Relaxed structures: TaWMoP3

In TaWMoP3, every P atom was replaced by C or N. Each began in the structure of TaWMoP3, and the atoms and the lattice relaxed within its symmetry.

TaWMoP3 (R3), relaxed in rev-vdW-DF2 (Quantum ESPRESSO):
{"group": "R3", "cell": {"a": 5.643, "c": 9.725}, "sites": [["Mo", "3a", 0, 0, 0.9994], ["P", "9b", 0.0032, 0.667, 0.8333], ["Ta", "3a", 0, 0, 0.6667], ["W", "3a", 0, 0, 0.3339]]}

TaWMoN3 (R3), relaxed in rev-vdW-DF2 (Quantum ESPRESSO):
{"group": "R3", "cell": {"a": 5.011, "c": 8.593}, "sites": [["Mo", "3a", 0, 0, 0.9998], ["N", "9b", 0.0035, 0.6668, 0.1666], ["Ta", "3a", 0, 0, 0.6676], ["W", "3a", 0, 0, 0.3329]]}
